Relaxed structures: Ge4SSe3

The amount of Bi in Ge4SSe3 was varied, by putting it in place of one Se atom (site 3 of 3) in cells of 32 and 16 atoms. In each cell the atoms and the lattice relaxed.

Ge4SSe3 (Pm), relaxed in rev-vdW-DF2 (VASP):
{"group": "Pm", "cell": {"a": 4.371, "b": 3.84, "c": 10.881, "beta": 90.36}, "sites": [["Ge", "1a", 0.6364, 0, 0.6201], ["Ge", "1a", 0.885, 0, 0.1232], ["Ge", "1b", 0.102, 0.5, 0.8688], ["Ge", "1b", 0.3917, 0.5, 0.3813], ["S", "1b", 0.9984, 0.5, 0.6485], ["Se", "1a", 0.5011, 0, 0.8525], ["Se", "1a", 0.9956, 0, 0.3585], ["Se", "1b", 0.4898, 0.5, 0.1472]]}

Ge4SSe3 (Pm), relaxed in LDA (GPAW):
{"group": "Pm", "cell": {"a": 4.174, "b": 3.783, "c": 10.493, "beta": 90.3}, "sites": [["Ge", "1a", 0.6312, 0, 0.6151], ["Ge", "1a", 0.891, 0, 0.1179], ["Ge", "1b", 0.0941, 0.5, 0.8726], ["Ge", "1b", 0.3988, 0.5, 0.3869], ["S", "1b", 0.0031, 0.5, 0.6459], ["Se", "1a", 0.5053, 0, 0.8549], ["Se", "1a", 0.9916, 0, 0.3605], ["Se", "1b", 0.4849, 0.5, 0.1462]]}

Bi substituting for Se (site 3 of 3) in Ge4SSe3 (Pm), 8.33% Bi, relaxed in rev-vdW-DF2 (VASP):
32
Lattice="8.7874 0 -0.0158 4.3937 -7.6855 -0.0079 4.4132 0 -10.9859" pbc="T T T"
Ge 9.257 -5.765 -9.57
Ge 13.642 -5.77 -9.568
Ge 9.248 -1.916 -9.56
Ge 13.651 -1.921 -9.578
Se 11 0 -9.458
Se 6.611 -3.844 -9.38
Se 11.004 -3.842 -9.388
Se 6.599 0 -9.348
S 8.808 -5.754 -7.179
S 13.214 -5.778 -7.155
S 4.414 -1.932 -7.171
S 8.82 -1.907 -7.147
Ge 11.622 -3.859 -6.856
Ge 2.845 0 -6.887
Ge 7.228 -3.827 -6.849
Ge 7.23 0 -6.82
Ge 10.567 -5.603 -4.237
Ge 6.174 -2.082 -4.229
Ge 6.122 -5.804 -4.063
Ge 10.515 -1.882 -4.071
Bi 4.296 0 -4.053
Se 8.78 -3.803 -3.955
Se 4.387 -3.883 -3.947
Se 8.777 0 -3.937
Se 10.936 -5.755 -1.676
Se 6.543 -1.93 -1.668
Se 6.506 -5.743 -1.533
Se 2.112 -1.943 -1.525
Ge 8.277 -3.832 -1.353
Ge 8.248 0 -1.366
Ge 3.883 -3.854 -1.345
Ge 3.831 0 -1.23

Bi substituting for Se (site 3 of 3) in Ge4SSe3 (Pm), 8.33% Bi, relaxed in LDA (GPAW):
32
Lattice="8.439 0 -0.0127 4.2195 -7.5491 -0.0063 4.2351 0 -10.5281" pbc="T T T"
Ge 8.852 -5.658 -9.212
Ge 13.093 -5.661 -9.218
Ge 8.873 -1.888 -9.212
Ge 13.071 -1.891 -9.218
Se 10.599 0 -9.089
Se 6.371 -3.768 -9.014
Se 10.59 -3.781 -9.02
Se 6.334 0 -8.963
S 8.468 -5.668 -6.832
S 12.727 -5.669 -6.821
S 4.248 -1.881 -6.826
S 8.508 -1.88 -6.815
Ge 6.936 -3.758 -6.469
Ge 11.155 -3.791 -6.475
Ge 2.69 0 -6.543
Ge 6.961 0 -6.43
Ge 10.158 -5.541 -4.195
Ge 5.939 -2.008 -4.188
Ge 5.908 -5.684 -4.024
Ge 10.127 -1.865 -4.031
Se 4.196 -3.79 -3.807
Se 8.416 -3.759 -3.814
Se 8.43 0 -3.822
Bi 4.112 0 -3.746
Se 10.5 -5.665 -1.637
Se 6.28 -1.884 -1.631
Se 6.205 -5.628 -1.494
Se 1.985 -1.921 -1.487
Ge 7.948 0 -1.268
Ge 3.734 -3.791 -1.226
Ge 7.953 -3.758 -1.233
Ge 3.612 0 -0.957

Bi substituting for Se (site 3 of 3) in Ge4SSe3 (Pm), 16.7% Bi, relaxed in rev-vdW-DF2 (VASP):
16
Lattice="-4.2465 3.9135 -0.0617 4.2465 3.9135 0.0617 -0.159 -3.9135 -11.5108" pbc="T T T"
Ge 0.205 -1.958 -9.985
Ge 0.205 1.958 -9.985
Se -2.291 0 -9.868
Se 1.96 0 -9.858
S -0.197 -1.949 -7.591
S -0.197 1.949 -7.591
Ge -1.793 0 -7.357
Ge 2.45 0 -7.32
Bi -0.075 3.914 -4.587
Se 0.018 0 -3.977
Ge 1.805 1.823 -3.953
Ge -2.442 2.09 -4.014
Ge -0.379 3.914 -1.668
Se -2.177 1.955 -1.506
Ge -0.432 0 -1.383
Se 2.069 1.958 -1.444

Bi substituting for Se (site 3 of 3) in Ge4SSe3 (Pm), 16.7% Bi, relaxed in LDA (GPAW):
16
Lattice="-4.0646 3.8526 -0.0471 4.0646 3.8526 0.0471 -0.118 -3.8526 -11.1398" pbc="T T T"
Ge 0.186 -1.927 -9.693
Ge 0.186 1.927 -9.693
Se -2.138 0 -9.576
Se 1.928 0 -9.593
S -0.129 -1.921 -7.317
S -0.129 1.921 -7.317
Ge -1.717 0 -7.092
Ge 2.341 0 -7.077
Bi -0.04 3.853 -4.455
Se -0.034 0 -3.886
Ge 1.76 1.775 -3.85
Ge -2.304 2.077 -3.897
Ge -0.312 3.853 -1.569
Se -2.108 1.934 -1.425
Se 1.957 1.919 -1.378
Ge -0.388 0 -1.3

Bi substituting for Se (site 3 of 3) in Ge4SSe3 (Pm), 16.7% Bi, relaxed in r2SCAN+rVV10 (VASP):
16
Lattice="-4.369 3.8348 -0.0422 4.369 3.8348 0.0422 -0.1118 -3.8348 -11.4544" pbc="T T T"
Ge 0.273 -1.913 -9.959
Ge 0.273 1.913 -9.959
Se -2.39 0 -9.769
Se 1.986 0 -9.758
S -0.225 -1.906 -7.603
S -0.225 1.906 -7.603
Ge -1.792 0 -7.307
Ge 2.589 0 -7.271
Bi -0.082 3.835 -4.505
Ge 1.854 1.813 -3.959
Ge -2.515 2.022 -4.001
Se 0.129 0 -3.932
Ge -0.403 3.835 -1.61
Se -2.153 1.904 -1.53
Se 2.216 1.931 -1.488
Ge -0.43 0 -1.379
